Relaxed structures: BN

In BN, one B atom in 27 was replaced by Al or Zn. All runs used one cell of 54 atoms, in which the atoms and the lattice relaxed.

BN (F-43m), relaxed in PBEsol+D3(BJ)-ATM (our DFT code):
{"group": "F-43m", "cell": {"a": 3.596}, "sites": [["B", "4a", 0, 0, 0], ["N", "4d", 0.25, 0.25, 0.75]]}

Al substituting for B in BN (F-43m), 1 in 27, relaxed in r2SCAN (our DFT code):
{"group": "F-43m", "cell": {"a": 10.925}, "sites": [["Al", "4a", 0, 0, 0], ["B", "16e", 0.1666, 0.1666, 0.3334], ["B", "16e", 0.1666, 0.1666, 0.6666], ["B", "24f", 0, 0, 0.3334], ["B", "48h", 0.0017, 0.1685, 0.1685], ["N", "4d", 0.25, 0.25, 0.75], ["N", "16e", 0.0833, 0.0833, 0.4167], ["N", "16e", 0.0922, 0.0922, 0.0922], ["N", "24g", 0.0831, 0.25, 0.25], ["N", "48h", 0.0832, 0.0832, 0.7499]]}

Al substituting for B in BN (F-43m), 1 in 27, relaxed in PBEsol (VASP):
{"group": "F-43m", "cell": {"a": 10.919}, "sites": [["Al", "4a", 0, 0, 0], ["B", "16e", 0.1666, 0.1666, 0.3334], ["B", "16e", 0.1666, 0.1666, 0.6666], ["B", "24f", 0, 0, 0.3334], ["B", "48h", 0.0015, 0.1686, 0.1686], ["N", "4d", 0.25, 0.25, 0.75], ["N", "16e", 0.0833, 0.0833, 0.4167], ["N", "16e", 0.0926, 0.0926, 0.0926], ["N", "24g", 0.0831, 0.25, 0.25], ["N", "48h", 0.0832, 0.0832, 0.7499]]}

Al substituting for B in BN (F-43m), 1 in 27, relaxed in PBEsol+D3(BJ)-ATM (our DFT code):
{"group": "F-43m", "cell": {"a": 10.884}, "sites": [["Al", "4a", 0, 0, 0], ["B", "16e", 0.1666, 0.1666, 0.3334], ["B", "16e", 0.1666, 0.1666, 0.6666], ["B", "24f", 0, 0, 0.3334], ["B", "48h", 0.0015, 0.1686, 0.1686], ["N", "4d", 0.25, 0.25, 0.75], ["N", "16e", 0.0833, 0.0833, 0.4167], ["N", "16e", 0.0926, 0.0926, 0.0926], ["N", "24g", 0.0831, 0.25, 0.25], ["N", "48h", 0.0832, 0.0832, 0.7499]]}

Zn substituting for B in BN (F-43m), 1 in 27, relaxed in r2SCAN (our DFT code):
{"group": "F-43m", "cell": {"a": 10.938}, "sites": [["B", "16e", 0.1666, 0.1666, 0.3334], ["B", "16e", 0.1666, 0.1666, 0.6666], ["B", "24f", 0, 0, 0.3332], ["B", "48h", 0.0017, 0.1682, 0.1682], ["N", "4d", 0.25, 0.25, 0.75], ["N", "16e", 0.0833, 0.0833, 0.4167], ["N", "16e", 0.0955, 0.0955, 0.0955], ["N", "24g", 0.0833, 0.25, 0.25], ["N", "48h", 0.0831, 0.0831, 0.75], ["Zn", "4a", 0, 0, 0]]}

Zn substituting for B in BN (F-43m), 1 in 27, relaxed in PBEsol (VASP):
{"group": "F-43m", "cell": {"a": 10.93}, "sites": [["B", "16e", 0.1666, 0.1666, 0.6666], ["B", "16e", 0.1666, 0.1666, 0.3334], ["B", "24f", 0, 0, 0.3333], ["B", "48h", 0.0015, 0.1682, 0.1682], ["N", "4d", 0.25, 0.25, 0.75], ["N", "16e", 0.0833, 0.0833, 0.4167], ["N", "16e", 0.0956, 0.0956, 0.0956], ["N", "24g", 0.0833, 0.25, 0.25], ["N", "48h", 0.0831, 0.0831, 0.75], ["Zn", "4a", 0, 0, 0]]}

Zn substituting for B in BN (F-43m), 1 in 27, relaxed in PBEsol+D3(BJ)-ATM (our DFT code):
{"group": "F-43m", "cell": {"a": 10.894}, "sites": [["B", "16e", 0.1666, 0.1666, 0.6666], ["B", "16e", 0.1666, 0.1666, 0.3334], ["B", "24f", 0, 0, 0.3333], ["B", "48h", 0.0014, 0.1682, 0.1682], ["N", "4d", 0.25, 0.25, 0.75], ["N", "16e", 0.0833, 0.0833, 0.4167], ["N", "16e", 0.0956, 0.0956, 0.0956], ["N", "24g", 0.0833, 0.25, 0.25], ["N", "48h", 0.0831, 0.0831, 0.75], ["Zn", "4a", 0, 0, 0]]}
